Relaxed structures: SiC

In SiC, a fraction x of the Si atoms was replaced by Sn. Every composition used one cell of 8 atoms with 4 of these sites, and the atoms and the lattice relaxed.

SnSiC2 (P-4m2), relaxed in LDA (VASP):
{"group": "P-4m2", "cell": {"a": 3.287, "c": 4.694}, "sites": [["C", "2g", 0, 0.5, 0.211], ["Si", "1a", 0, 0, 0], ["Sn", "1c", 0.5, 0.5, 0.5]]}
